Relaxed structures from a DFT study of C on Ta's site in Ta3N5 (Cmcm)

They can include metastable forms and reference structures, such as a clean host or a free molecule. Learned potentials proposed many of the starting structures, and made any amorphous part.

A periodic cell (CN100Ta59, charge +1), relaxed in r2SCAN:
160
Lattice="5.8084 -5.1308 10.2984 5.8084 -5.1308 -10.2984 13.553 5.1308 0" pbc="T T T"
Ta 15.477 -1.37 -9.666
N 13.549 -1.966 -9.514
N 5.814 -4.644 -8.974
Ta 9.67 -3.121 -7.722
Ta 13.539 -3.111 -7.704
N 11.601 -2.419 -7.703
N 15.475 -2.428 -7.708
N 9.645 -4.653 -6.358
N 13.552 -4.645 -6.362
N 15.459 0.509 -6.379
N 5.855 -2.199 -5.89
N 9.65 -1.997 -5.859
N 13.54 -1.963 -5.891
N 21.36 -2.009 -5.936
N 17.413 -1.916 -5.901
Ta 9.717 -6.507 -5.783
N 5.855 -3.64 -5.798
Ta 7.763 -1.368 -5.774
Ta 11.606 -1.369 -5.762
Ta 15.473 -1.325 -5.76
Ta 19.399 -1.61 -5.67
C 6.591 -4.131 -4.764
Ta 9.686 -3.796 -4.488
Ta 13.54 -3.765 -4.518
Ta 17.373 -3.756 -4.508
Ta 15.497 1.41 -4.504
N 11.612 -3.177 -4.383
N 15.486 -3.168 -4.378
N 19.378 -3.07 -4.396
N 13.532 2.001 -4.374
N 6.228 -5.363 -4.344
N 7.636 -3.354 -4.31
N 3.771 -3.056 -4.346
N 9.753 -5.645 -3.926
N 13.555 -5.619 -3.92
N 7.767 -0.525 -3.936
N 11.611 -0.485 -3.922
N 15.487 -0.47 -3.923
Ta 9.706 -7.151 -2.557
Ta 13.585 -7.147 -2.569
N 9.668 -2.716 -2.599
N 13.551 -2.685 -2.576
N 21.32 -2.695 -2.585
N 17.451 -2.623 -2.592
Ta 3.886 -2.055 -2.625
Ta 11.603 -2.012 -2.576
Ta 15.489 -1.982 -2.574
N 11.606 2.412 -2.556
Ta 13.547 3.111 -2.556
N 11.635 -7.855 -2.546
Ta 7.679 -2.016 -2.539
N 15.433 2.407 -2.519
N 5.798 -2.531 -2.386
Ta 19.402 -1.979 -2.449
N 19.36 -0.435 -1.277
N 9.664 -5.611 -1.231
N 13.579 -5.598 -1.234
N 17.442 -5.601 -1.224
N 21.296 -5.616 -1.222
N 3.832 -0.477 -1.206
N 7.757 -0.481 -1.205
N 11.607 -0.475 -1.216
N 15.459 -0.473 -1.214
N 11.618 -3.15 -0.765
N 15.497 -3.159 -0.774
N 19.372 -3.135 -0.815
N 9.69 -8.304 -0.746
N 13.564 -8.282 -0.743
Ta 5.79 -3.674 -0.659
N 3.841 -3.167 -0.735
N 7.766 -3.157 -0.732
N 9.673 1.984 -0.734
N 13.525 2.004 -0.702
Ta 11.637 -8.886 -0.646
Ta 17.408 -3.753 -0.622
Ta 21.327 -3.774 -0.621
Ta 9.681 -3.747 -0.629
Ta 13.552 -3.745 -0.631
Ta 7.743 1.358 -0.598
Ta 11.605 1.37 -0.601
Ta 15.472 1.385 -0.618
Ta 9.636 -6.469 0.613
Ta 13.61 -6.476 0.607
Ta 17.436 -6.492 0.62
Ta 3.872 -1.359 0.604
Ta 7.763 -1.372 0.641
Ta 11.614 -1.36 0.627
Ta 15.484 -1.359 0.622
Ta 19.35 -1.33 0.641
N 11.62 -7.054 0.727
N 17.427 -1.957 0.747
N 21.28 -1.954 0.741
Ta 13.548 3.746 0.66
N 15.511 -7.085 0.762
N 5.816 -1.966 0.756
N 9.695 -1.978 0.772
N 13.553 -1.971 0.762
N 11.606 3.177 0.798
N 15.485 3.166 0.786
N 5.813 -4.641 1.221
N 9.676 -4.643 1.223
N 13.572 -4.635 1.221
N 17.44 -4.628 1.212
N 21.289 -4.634 1.216
N 3.881 0.491 1.24
N 7.746 0.484 1.245
N 11.606 0.49 1.248
N 15.481 0.478 1.241
Ta 11.605 -8.147 2.402
N 13.573 -7.524 2.542
N 9.671 -7.536 2.564
Ta 5.822 -3.127 2.565
Ta 9.699 -3.135 2.599
Ta 13.547 -3.112 2.57
Ta 17.419 -3.108 2.572
Ta 21.284 -3.099 2.569
N 3.896 -2.449 2.565
N 7.763 -2.446 2.58
N 11.626 -2.418 2.586
N 15.488 -2.433 2.577
N 19.354 -2.4 2.559
Ta 11.589 2.033 2.585
Ta 15.522 2.012 2.562
N 13.558 2.724 2.619
N 5.81 -4.654 3.935
N 9.781 -4.68 3.938
N 13.477 -4.671 3.92
N 17.412 -4.648 3.922
N 15.494 0.472 3.94
N 11.624 0.505 3.954
N 5.831 -1.979 4.386
N 9.695 -1.959 4.392
N 13.555 -1.994 4.401
N 17.419 -1.974 4.389
N 21.287 -1.947 4.372
Ta 7.76 -1.368 4.534
Ta 11.624 -1.363 4.541
Ta 15.484 -1.378 4.537
Ta 9.662 -6.585 4.612
Ta 19.348 -1.374 4.554
Ta 9.706 -3.782 5.744
Ta 5.848 -3.775 5.763
Ta 13.55 -3.776 5.785
Ta 17.422 -3.761 5.772
Ta 15.571 1.349 5.777
N 3.904 -3.188 5.923
N 7.769 -3.166 5.916
N 15.484 -3.168 5.915
N 11.627 -3.145 5.921
N 9.704 -5.597 6.406
N 11.636 -0.465 6.393
N 15.491 -0.488 6.392
N 19.38 -0.48 6.401
N 9.694 -2.687 7.738
N 13.555 -2.727 7.729
Ta 11.625 -2.021 7.739
Ta 15.489 -2.034 7.737
N 19.363 -0.474 9.125
N 11.625 -3.148 9.552
Ta 9.69 -3.777 9.676

A periodic cell (CN100Ta59, charge +3), relaxed in r2SCAN:
160
Lattice="5.8084 -5.1308 10.2984 5.8084 -5.1308 -10.2984 13.553 5.1308 0" pbc="T T T"
Ta 15.488 -1.38 -9.682
N 13.555 -1.962 -9.534
N 5.818 -4.662 -9.005
Ta 9.673 -3.095 -7.736
Ta 13.536 -3.117 -7.728
N 11.606 -2.421 -7.723
N 15.483 -2.441 -7.721
N 9.669 -4.635 -6.387
N 13.54 -4.637 -6.38
N 15.485 0.505 -6.357
N 6.061 -4.509 -6.041
Ta 19.393 -1.349 -5.966
N 9.671 -1.953 -5.899
N 13.546 -1.961 -5.914
N 17.428 -1.872 -5.945
N 21.325 -1.926 -5.932
Ta 9.7 -6.478 -5.769
N 5.87 -2.177 -5.774
Ta 15.481 -1.35 -5.772
Ta 7.783 -1.317 -5.804
Ta 11.616 -1.35 -5.77
C 6.244 -3.463 -5.059
Ta 9.618 -3.768 -4.558
Ta 13.533 -3.743 -4.538
Ta 17.438 -3.66 -4.528
N 7.582 -3.226 -4.49
Ta 15.531 1.356 -4.502
N 11.588 -3.17 -4.404
N 15.51 -3.142 -4.395
N 19.368 -2.748 -4.394
N 13.574 1.966 -4.384
N 3.999 -3.183 -4.305
N 7.779 -0.473 -3.952
N 9.683 -5.606 -3.928
N 13.553 -5.595 -3.933
N 5.293 -3.678 -3.917
N 11.603 -0.469 -3.932
N 15.516 -0.473 -3.913
N 5.7 -2.803 -2.792
N 9.59 -2.678 -2.666
N 11.62 -7.841 -2.568
Ta 9.694 -7.139 -2.559
Ta 13.567 -7.127 -2.588
N 13.534 -2.668 -2.595
Ta 7.683 -2.038 -2.648
Ta 11.584 -2.016 -2.612
Ta 15.475 -2.013 -2.555
N 11.612 2.458 -2.582
N 15.488 2.468 -2.591
Ta 13.541 3.13 -2.591
N 17.415 -2.702 -2.534
N 21.313 -2.707 -2.533
Ta 3.797 -1.932 -2.541
Ta 19.361 -2.129 -2.334
N 7.632 -0.493 -1.258
N 19.358 -0.501 -1.31
N 9.67 -5.608 -1.221
N 13.539 -5.591 -1.233
N 17.398 -5.593 -1.215
N 21.333 -5.606 -1.214
N 11.597 -0.472 -1.241
N 15.49 -0.475 -1.218
N 3.921 -0.449 -1.202
N 13.563 -8.267 -0.763
N 7.673 -3.151 -0.835
N 11.556 -3.153 -0.816
N 3.874 -3.139 -0.768
N 9.673 1.978 -0.776
N 13.56 1.989 -0.77
N 9.714 -8.286 -0.742
N 15.448 -3.154 -0.75
N 19.367 -3.221 -0.712
Ta 11.65 -8.868 -0.611
Ta 5.771 -3.783 -0.602
Ta 17.347 -3.773 -0.578
Ta 21.379 -3.784 -0.578
Ta 9.623 -3.741 -0.631
Ta 13.496 -3.744 -0.628
Ta 7.73 1.362 -0.648
Ta 11.605 1.374 -0.639
Ta 15.492 1.374 -0.61
Ta 9.687 -6.475 0.624
Ta 13.56 -6.463 0.612
Ta 17.434 -6.493 0.629
Ta 7.719 -1.357 0.589
Ta 15.47 -1.361 0.632
Ta 3.881 -1.348 0.63
Ta 11.583 -1.348 0.603
Ta 13.56 3.757 0.576
N 9.649 -1.975 0.731
N 13.527 -1.944 0.741
Ta 19.367 -1.404 0.691
N 11.626 -7.099 0.777
N 15.488 -7.083 0.757
N 5.801 -2.007 0.758
N 17.424 -1.962 0.765
N 21.317 -1.972 0.771
N 11.628 3.165 0.76
N 15.496 3.175 0.764
N 5.806 -4.671 1.19
N 9.642 -4.626 1.207
N 13.514 -4.615 1.215
N 17.397 -4.641 1.248
N 3.869 0.504 1.23
N 7.746 0.485 1.202
N 11.589 0.5 1.22
N 15.494 0.499 1.228
N 21.344 -4.655 1.252
Ta 11.646 -8.26 2.534
N 9.728 -7.549 2.6
N 13.55 -7.511 2.569
Ta 5.838 -3.122 2.593
Ta 9.694 -3.108 2.581
Ta 13.526 -3.07 2.566
Ta 17.403 -3.089 2.594
Ta 21.341 -3.109 2.59
N 3.891 -2.443 2.57
N 7.751 -2.437 2.574
N 11.604 -2.38 2.567
N 15.479 -2.404 2.577
N 19.389 -2.408 2.575
Ta 11.578 2.036 2.561
Ta 15.544 2.028 2.57
N 13.567 2.789 2.596
N 5.847 -4.656 3.921
N 9.841 -4.659 3.919
N 13.505 -4.612 3.907
N 17.423 -4.623 3.928
N 15.463 0.534 3.942
N 11.656 0.551 3.939
N 5.814 -1.979 4.377
N 21.363 -1.975 4.436
N 9.69 -1.946 4.386
N 13.55 -1.936 4.384
N 17.433 -1.932 4.392
Ta 7.758 -1.357 4.525
Ta 19.384 -1.373 4.549
Ta 11.629 -1.31 4.545
Ta 9.725 -6.524 4.561
Ta 15.478 -1.32 4.551
Ta 9.698 -3.745 5.747
Ta 5.823 -3.747 5.766
Ta 13.551 -3.731 5.77
Ta 17.428 -3.74 5.77
Ta 15.485 1.459 5.777
N 3.859 -3.155 5.909
N 7.751 -3.147 5.9
N 11.622 -3.11 5.907
N 15.489 -3.117 5.9
N 9.581 -5.585 6.37
N 19.36 -0.472 6.374
N 11.694 -0.398 6.378
N 15.412 -0.412 6.383
N 9.688 -2.664 7.718
N 13.551 -2.679 7.714
Ta 11.621 -1.97 7.712
Ta 15.481 -1.987 7.713
N 19.376 -0.456 9.084
N 11.622 -3.125 9.527
Ta 9.696 -3.713 9.683

A periodic cell (CN100Ta59, charge +2, atomic moments summing to 0.7 μB), relaxed in r2SCAN:
160
Lattice="5.8084 -5.1308 10.2984 5.8084 -5.1308 -10.2984 13.553 5.1308 0" pbc="T T T"
Ta 15.479 -1.375 -9.668
N 13.549 -1.968 -9.517
N 5.807 -4.632 -8.989
Ta 9.673 -3.125 -7.73
Ta 13.54 -3.116 -7.706
N 11.602 -2.426 -7.705
N 15.477 -2.43 -7.711
N 9.656 -4.649 -6.36
N 13.558 -4.646 -6.363
N 15.45 0.512 -6.378
N 5.857 -2.202 -5.885
N 9.663 -1.988 -5.862
N 13.544 -1.963 -5.896
N 21.348 -1.988 -5.93
N 17.413 -1.908 -5.903
Ta 9.715 -6.506 -5.791
N 5.845 -3.562 -5.77
Ta 7.797 -1.36 -5.766
Ta 11.619 -1.359 -5.767
Ta 15.471 -1.325 -5.763
Ta 19.385 -1.612 -5.687
C 6.623 -4.107 -4.73
Ta 9.728 -3.8 -4.488
Ta 13.553 -3.769 -4.521
Ta 17.373 -3.761 -4.505
Ta 15.492 1.402 -4.504
N 6.219 -5.312 -4.375
N 11.625 -3.176 -4.385
N 15.489 -3.161 -4.381
N 3.778 -3.069 -4.368
N 19.371 -3.059 -4.392
N 13.53 2.005 -4.381
N 7.662 -3.34 -4.343
N 9.764 -5.643 -3.927
N 13.562 -5.621 -3.922
N 7.772 -0.522 -3.941
N 11.614 -0.482 -3.926
N 15.488 -0.471 -3.924
N 11.633 -7.852 -2.553
Ta 9.699 -7.153 -2.562
Ta 13.587 -7.149 -2.575
N 9.669 -2.713 -2.609
N 13.552 -2.684 -2.577
N 21.315 -2.697 -2.581
N 17.441 -2.636 -2.584
Ta 3.894 -2.059 -2.64
Ta 11.608 -2.004 -2.574
Ta 15.485 -1.981 -2.571
N 11.606 2.413 -2.559
Ta 13.548 3.11 -2.568
Ta 7.688 -1.993 -2.519
N 15.439 2.408 -2.532
N 5.809 -2.535 -2.402
Ta 19.389 -2.018 -2.415
N 19.353 -0.448 -1.28
N 9.648 -5.607 -1.238
N 13.583 -5.598 -1.236
N 17.432 -5.606 -1.224
N 21.302 -5.619 -1.223
N 3.836 -0.481 -1.217
N 7.756 -0.478 -1.206
N 11.608 -0.472 -1.218
N 15.457 -0.471 -1.215
N 9.689 -8.302 -0.751
N 15.489 -3.156 -0.77
N 19.367 -3.157 -0.799
N 11.615 -3.146 -0.768
Ta 11.638 -8.886 -0.676
N 13.563 -8.282 -0.748
Ta 5.79 -3.681 -0.669
N 3.844 -3.167 -0.748
N 7.765 -3.153 -0.733
N 9.674 1.985 -0.736
N 13.527 2.011 -0.708
Ta 17.391 -3.761 -0.616
Ta 21.333 -3.782 -0.621
Ta 9.68 -3.741 -0.633
Ta 13.547 -3.741 -0.633
Ta 7.742 1.366 -0.596
Ta 11.607 1.374 -0.606
Ta 15.474 1.388 -0.621
Ta 9.614 -6.46 0.597
Ta 13.618 -6.469 0.594
Ta 17.435 -6.495 0.621
Ta 3.871 -1.36 0.594
Ta 7.758 -1.375 0.648
Ta 11.613 -1.358 0.626
Ta 15.479 -1.354 0.622
Ta 19.34 -1.329 0.648
Ta 13.549 3.749 0.647
N 11.614 -7.037 0.703
N 5.812 -1.971 0.749
N 17.42 -1.958 0.746
N 21.271 -1.955 0.739
N 15.506 -7.086 0.766
N 9.693 -1.976 0.77
N 13.549 -1.97 0.76
N 11.61 3.177 0.794
N 15.483 3.168 0.782
N 5.809 -4.639 1.214
N 9.671 -4.641 1.217
N 13.568 -4.636 1.22
N 17.425 -4.633 1.216
N 21.292 -4.637 1.216
N 3.88 0.489 1.233
N 7.744 0.483 1.242
N 11.607 0.493 1.246
N 15.48 0.485 1.239
Ta 11.594 -8.122 2.338
N 9.664 -7.542 2.565
N 13.555 -7.546 2.557
Ta 5.818 -3.124 2.56
Ta 9.697 -3.13 2.592
Ta 13.546 -3.111 2.568
Ta 17.41 -3.107 2.569
Ta 21.271 -3.106 2.56
N 3.891 -2.444 2.565
N 7.759 -2.442 2.575
N 11.623 -2.417 2.583
N 15.483 -2.426 2.576
N 19.347 -2.402 2.558
Ta 11.587 2.028 2.58
Ta 15.521 2.014 2.562
N 13.557 2.733 2.623
N 9.77 -4.682 3.93
N 13.495 -4.671 3.916
N 5.798 -4.65 3.928
N 17.415 -4.644 3.92
N 15.487 0.481 3.941
N 11.623 0.507 3.955
N 5.829 -1.979 4.382
N 9.693 -1.965 4.388
N 13.551 -1.996 4.401
N 17.41 -1.972 4.386
N 21.275 -1.933 4.365
Ta 7.759 -1.37 4.531
Ta 11.62 -1.365 4.538
Ta 15.477 -1.372 4.535
Ta 9.62 -6.576 4.59
Ta 19.331 -1.366 4.55
Ta 9.703 -3.782 5.744
Ta 5.842 -3.771 5.755
Ta 13.549 -3.768 5.782
Ta 17.419 -3.757 5.772
Ta 15.563 1.354 5.779
N 3.897 -3.181 5.919
N 7.765 -3.166 5.913
N 15.482 -3.162 5.912
N 11.624 -3.147 5.918
N 9.689 -5.604 6.394
N 11.632 -0.467 6.392
N 15.484 -0.483 6.39
N 19.37 -0.477 6.395
N 9.693 -2.695 7.732
N 13.553 -2.727 7.728
Ta 11.622 -2.023 7.738
Ta 15.489 -2.033 7.733
N 19.365 -0.475 9.116
N 11.622 -3.148 9.551
Ta 9.688 -3.783 9.668

A periodic cell (CN50Ta29, charge +3), relaxed in r2SCAN:
80
Lattice="0 -10.2616 0 0 0 10.2984 -9.6807 -5.1308 0" pbc="T T T"
Ta -7.67 -11.631 0.601
Ta -3.869 -11.631 0.587
Ta -5.822 -6.503 0.59
Ta -2.02 -6.463 0.591
N -3.899 -7.101 0.73
N -0.013 -7.054 0.736
Ta -9.677 -6.479 0.678
N -5.794 -12.244 0.761
N -7.761 -7.121 0.753
N -1.928 -1.954 0.754
N -7.695 -9.787 1.2
N -3.853 -9.785 1.187
N -5.821 -4.66 1.194
N -1.988 -4.616 1.198
N -0.023 -9.764 1.36
Ta -0.045 -8.112 2.361
Ta -7.744 -8.284 2.549
Ta -3.893 -8.275 2.539
N -5.808 -7.622 2.546
N -1.963 -7.504 2.539
N -7.773 -12.699 2.566
Ta -5.83 -3.15 2.56
Ta -1.965 -3.091 2.558
N -3.901 -2.452 2.584
N 0.001 -2.378 2.604
N -7.887 -9.858 3.912
N -3.84 -9.808 3.893
N -5.843 -4.693 3.903
N -1.858 -4.619 3.909
N -5.878 -12.299 4.432
N -7.707 -7.188 4.368
N -3.869 -7.13 4.377
N -1.954 -1.943 4.391
Ta -7.789 -11.703 4.522
Ta -3.91 -11.656 4.5
N -0.086 -7.337 4.505
Ta -5.798 -6.546 4.502
Ta -2.014 -6.457 4.485
Ta -9.653 -6.748 4.657
N -0.476 -8.523 5.186
Ta -3.787 -8.946 5.743
C -9.096 -14.374 5.8
Ta -7.669 -8.958 5.758
N -1.745 -8.33 5.773
Ta -5.832 -3.834 5.761
Ta -1.998 -3.76 5.781
N -7.922 -13.689 5.864
N -5.771 -8.386 5.875
N -9.667 -8.215 5.894
N -3.891 -3.209 5.89
N -9.378 -5.399 6.078
N -7.686 -10.827 6.346
N -3.884 -10.776 6.345
N -5.776 -5.679 6.342
N -2.03 -5.616 6.342
N -3.803 -7.885 7.631
N -5.856 -13.015 7.652
Ta -3.897 -12.289 7.699
N -7.731 -7.851 7.683
Ta -5.765 -7.197 7.685
Ta -1.879 -7.114 7.716
N -1.915 -2.63 7.679
Ta -7.78 -12.257 7.762
Ta -9.643 -7.102 7.838
N -9.68 -12.832 7.888
N -3.889 -10.765 9.047
N -5.819 -5.647 9.04
N -1.906 -5.582 9.049
N -7.747 -10.745 9.062
N -9.672 -5.57 9.076
N -5.794 -8.31 9.497
N -1.954 -8.271 9.548
N -9.669 -8.234 9.497
N -3.88 -3.168 9.499
N -7.731 -13.427 9.575
Ta -3.862 -8.91 9.64
Ta -0.016 -8.812 9.596
Ta -5.818 -3.798 9.635
Ta -7.716 -8.885 9.656
Ta -1.957 -3.739 9.655

A periodic cell (CN50Ta29, charge +3), relaxed in HSE06:
80
Lattice="0 -10.2616 0 0 0 10.2984 -9.6807 -5.1308 0" pbc="T T T"
Ta -7.754 -11.672 0.596
Ta -3.897 -11.66 0.611
Ta -5.788 -6.54 0.604
N -5.834 -12.289 0.737
Ta -9.673 -6.581 0.661
Ta -1.934 -6.538 0.653
N -7.735 -7.161 0.759
N -0.001 -7.205 0.772
N -3.853 -7.144 0.781
N -1.947 -2.033 0.768
N -0.019 -9.856 1.247
N -7.685 -9.831 1.211
N -3.834 -9.818 1.227
N -5.876 -4.681 1.192
N -2.026 -4.685 1.253
Ta -9.663 -13.444 2.558
N -7.768 -12.697 2.571
Ta -7.661 -8.282 2.56
Ta -3.826 -8.283 2.598
N -5.757 -7.626 2.586
N -1.876 -7.573 2.609
N -9.666 -7.52 2.581
Ta -5.849 -3.161 2.566
Ta -1.997 -3.164 2.59
N -3.905 -2.5 2.584
N -7.813 -9.766 3.925
N -5.802 -4.684 3.912
N -3.854 -9.793 3.952
N -1.735 -4.652 3.962
N -9.428 -14.82 4.283
N -7.698 -7.111 4.343
Ta -9.631 -6.533 4.334
N -1.938 -1.934 4.342
N -5.831 -12.257 4.393
N -3.788 -7.133 4.437
N -9.619 -12.489 4.516
Ta -3.873 -11.654 4.517
Ta -7.712 -11.6 4.51
Ta -5.754 -6.529 4.546
Ta -1.878 -6.527 4.589
C -9.252 -13.757 5.247
Ta -5.878 -3.791 5.73
N -7.909 -13.507 5.806
Ta -3.817 -8.94 5.796
Ta -7.735 -8.837 5.77
Ta -1.936 -3.702 5.759
N -5.798 -8.325 5.905
N -9.663 -7.906 5.897
N -3.869 -3.184 5.883
N -1.799 -8.31 6.003
N -7.768 -10.73 6.34
N -3.847 -10.771 6.375
N -0.517 -8.814 6.384
N -5.818 -5.638 6.356
N -1.995 -5.561 6.379
N -0.105 -7.953 7.51
N -5.888 -12.965 7.612
Ta -7.795 -12.32 7.642
Ta -3.901 -12.323 7.702
N -3.865 -7.812 7.701
Ta -5.802 -7.169 7.723
N -1.953 -2.72 7.748
N -7.738 -7.887 7.751
Ta -2.003 -7.069 7.756
Ta -0.011 -2.149 7.951
N -0.007 -0.543 9.026
N -7.818 -10.795 9.054
N -3.875 -10.79 9.089
N -5.828 -5.656 9.078
N -1.879 -5.619 9.129
N -7.816 -13.442 9.453
N -5.77 -8.337 9.53
N -1.92 -8.291 9.529
N -3.938 -3.212 9.494
N -0.005 -3.23 9.565
Ta -7.676 -8.971 9.673
Ta -3.846 -8.938 9.698
Ta -0.036 -8.938 9.701
Ta -5.881 -3.799 9.677
Ta -2.033 -3.785 9.729

A periodic cell (CN50Ta29, charge +2, net moment 1 μB), relaxed in HSE06:
80
Lattice="0 -10.2616 0 0 0 10.2984 -9.6807 -5.1308 0" pbc="T T T"
Ta -7.677 -11.65 0.606
Ta -3.871 -11.632 0.611
Ta -5.839 -6.508 0.617
Ta -2.027 -6.476 0.557
N -3.912 -7.112 0.748
N -0.025 -7.07 0.684
Ta -0.022 -1.36 0.691
N -5.795 -12.25 0.765
N -7.784 -7.123 0.773
N -1.942 -1.976 0.783
N -7.728 -9.802 1.217
N -3.876 -9.791 1.215
N -5.823 -4.656 1.207
N -1.977 -4.644 1.212
N -0.03 -9.777 1.309
Ta -0.052 -8.135 2.319
N -7.76 -12.69 2.543
Ta -7.747 -8.278 2.545
Ta -3.905 -8.275 2.545
N -5.827 -7.602 2.549
N -1.962 -7.548 2.564
Ta -5.834 -3.151 2.569
Ta -1.989 -3.144 2.568
N -3.899 -2.474 2.59
N -0.015 -2.409 2.605
N -7.817 -9.822 3.933
N -3.905 -9.782 3.927
N -5.881 -4.671 3.937
N -1.894 -4.668 3.95
N -3.9 -7.092 4.347
N -9.634 -12.477 4.389
N -5.832 -12.271 4.419
N -7.723 -7.191 4.358
N -1.953 -1.938 4.379
N -9.64 -13.823 4.509
Ta -7.689 -11.636 4.528
Ta -3.879 -11.616 4.527
Ta -5.827 -6.524 4.525
Ta -9.67 -6.771 4.611
Ta -2.014 -6.587 4.566
C -8.872 -14.372 5.54
Ta -1.981 -3.8 5.746
Ta -7.692 -8.921 5.788
Ta -3.86 -8.888 5.783
Ta -5.781 -3.815 5.796
N -7.837 -13.602 5.94
N -5.826 -8.301 5.905
N -2.05 -8.169 5.924
N -9.268 -5.317 5.882
N -3.867 -3.204 5.911
N -0.002 -3.062 5.917
N -7.706 -10.798 6.352
N -3.861 -10.764 6.359
N -5.761 -5.652 6.36
N -1.914 -5.6 6.386
Ta -1.926 -7.186 7.641
N -5.827 -12.99 7.678
Ta -3.877 -12.267 7.717
N -7.76 -7.88 7.723
Ta -5.806 -7.169 7.74
N -1.924 -2.64 7.724
Ta -7.785 -12.276 7.763
N -3.927 -7.873 7.758
N -0.003 -7.687 7.906
Ta -9.673 -7.172 7.913
N -3.898 -10.758 9.082
N -7.726 -10.749 9.073
N -5.848 -5.635 9.073
N -2.025 -5.595 9.071
N -0.008 -0.472 9.07
N -1.971 -8.299 9.536
N -3.891 -3.156 9.522
N -0.011 -3.14 9.535
N -7.731 -13.421 9.564
Ta -0.038 -8.819 9.566
N -5.838 -8.293 9.559
Ta -7.723 -8.91 9.688
Ta -3.891 -8.898 9.658
Ta -5.823 -3.785 9.656
Ta -2.001 -3.773 9.665

A periodic cell (CN50Ta29, charge +1), relaxed in HSE06:
80
Lattice="0 -10.2616 0 0 0 10.2984 -9.6807 -5.1308 0" pbc="T T T"
Ta -7.686 -11.657 0.607
Ta -3.87 -11.631 0.61
Ta -5.832 -6.51 0.62
Ta -2.007 -6.485 0.583
N -3.905 -7.113 0.748
N -0.017 -7.084 0.701
Ta -0.021 -1.359 0.698
N -5.792 -12.256 0.752
N -7.78 -7.117 0.771
N -1.943 -1.977 0.777
N -7.734 -9.802 1.212
N -3.88 -9.793 1.219
N -5.824 -4.659 1.205
N -1.965 -4.644 1.213
N -0.023 -9.791 1.331
Ta -0.043 -8.157 2.388
N -7.736 -12.676 2.523
Ta -7.742 -8.273 2.539
N -5.817 -7.603 2.541
Ta -3.892 -8.269 2.553
N -1.96 -7.538 2.559
Ta -5.836 -3.148 2.575
Ta -1.986 -3.137 2.579
N -3.896 -2.469 2.585
N -0.011 -2.412 2.594
N -7.821 -9.821 3.93
N -3.896 -9.788 3.928
N -5.881 -4.678 3.932
N -1.907 -4.664 3.95
N -7.704 -7.209 4.346
N -9.629 -13.843 4.447
N -9.646 -12.408 4.372
N -5.838 -12.285 4.413
N -3.89 -7.113 4.354
N -1.957 -1.946 4.381
Ta -7.722 -11.638 4.513
Ta -3.885 -11.621 4.53
Ta -5.811 -6.526 4.528
Ta -9.648 -6.765 4.626
Ta -1.968 -6.584 4.596
C -8.899 -14.35 5.454
Ta -1.988 -3.787 5.739
Ta -7.691 -8.923 5.784
Ta -3.856 -8.882 5.778
N -9.25 -5.331 5.828
Ta -5.822 -3.807 5.791
N -7.865 -13.587 5.946
N -5.822 -8.311 5.916
N -2.05 -8.161 5.946
N -3.88 -3.209 5.918
N 0 -3.065 5.929
N -7.715 -10.796 6.351
N -3.871 -10.765 6.358
N -5.776 -5.651 6.356
N -1.887 -5.588 6.399
N -5.837 -12.992 7.678
Ta -7.799 -12.288 7.738
Ta -3.883 -12.27 7.71
N -7.758 -7.87 7.727
Ta -5.81 -7.166 7.747
Ta -1.927 -7.18 7.658
N -1.932 -2.627 7.724
N -3.929 -7.868 7.77
N -0.014 -7.688 7.924
Ta -9.678 -7.169 7.915
N -7.727 -10.753 9.067
N -3.901 -10.757 9.082
N -5.843 -5.635 9.073
N -2.028 -5.598 9.082
N -0.007 -0.467 9.074
N -1.973 -8.303 9.548
N -3.894 -3.157 9.517
N -0.014 -3.149 9.523
N -7.733 -13.422 9.561
Ta -0.04 -8.813 9.593
N -5.839 -8.296 9.563
Ta -7.726 -8.926 9.68
Ta -3.894 -8.897 9.661
Ta -5.826 -3.78 9.659
Ta -2.004 -3.773 9.67

A periodic cell (CN50Ta29, charge -1), relaxed in HSE06:
80
Lattice="0 -10.2616 0 0 0 10.2984 -9.6807 -5.1308 0" pbc="T T T"
Ta -7.736 -11.659 0.623
Ta -3.885 -11.625 0.596
Ta -5.832 -6.505 0.61
Ta -1.966 -6.484 0.612
Ta -0.029 -1.341 0.63
N -5.808 -12.246 0.758
N -7.781 -7.108 0.757
N -3.899 -7.097 0.761
N -0.018 -7.1 0.806
N -1.956 -1.963 0.764
N -7.765 -9.79 1.205
N -3.9 -9.788 1.216
N -5.811 -4.652 1.2
N -1.933 -4.624 1.217
N -0.041 -9.797 1.332
N -7.728 -12.705 2.55
Ta -7.753 -8.263 2.548
N -5.836 -7.578 2.538
Ta -3.898 -8.259 2.568
Ta -0.02 -8.222 2.624
N -1.967 -7.619 2.579
Ta -5.829 -3.143 2.594
Ta -1.99 -3.126 2.585
N -3.899 -2.44 2.586
N -0.017 -2.422 2.583
N -7.731 -9.8 3.914
N -3.924 -9.782 3.926
N -5.841 -4.678 3.917
N -2.003 -4.608 3.956
N -9.363 -14.807 4.248
N -0.021 -6.941 4.218
N -5.847 -12.29 4.429
N -7.731 -7.184 4.356
N -3.905 -7.112 4.351
N -1.946 -1.884 4.372
Ta -7.81 -11.631 4.482
Ta -3.908 -11.613 4.542
Ta -9.671 -6.574 4.474
Ta -5.808 -6.524 4.524
Ta -1.906 -6.551 4.592
C -8.864 -14.696 5.527
Ta -7.739 -8.901 5.766
Ta -3.855 -8.844 5.769
Ta -5.844 -3.78 5.783
Ta -1.947 -3.747 5.753
N -7.932 -13.729 5.885
N -5.834 -8.301 5.913
N -9.674 -8.152 5.867
N -2.028 -8.136 5.933
N -3.875 -3.181 5.92
N -7.799 -10.815 6.333
N -9.259 -5.5 6.289
N -3.864 -10.735 6.361
N -5.783 -5.637 6.351
N -1.848 -5.556 6.407
N -5.859 -12.986 7.658
Ta -7.833 -12.288 7.745
Ta -3.86 -12.261 7.696
N -7.758 -7.856 7.707
Ta -5.807 -7.157 7.728
Ta -1.898 -7.156 7.675
Ta -9.623 -6.994 7.712
N -1.905 -2.567 7.704
N -3.915 -7.852 7.756
N -0.021 -7.685 7.956
N -7.77 -10.757 9.073
N -3.914 -10.735 9.072
N -5.835 -5.617 9.064
N -1.978 -5.586 9.108
N -0.026 -0.422 9.105
N -5.849 -8.284 9.545
N -3.88 -3.147 9.494
N -0.006 -3.101 9.483
N -7.737 -13.42 9.58
N -1.976 -8.281 9.568
Ta -7.784 -8.898 9.672
Ta -3.903 -8.879 9.674
Ta -0.043 -8.809 9.713
Ta -5.821 -3.762 9.663
Ta -1.939 -3.737 9.662
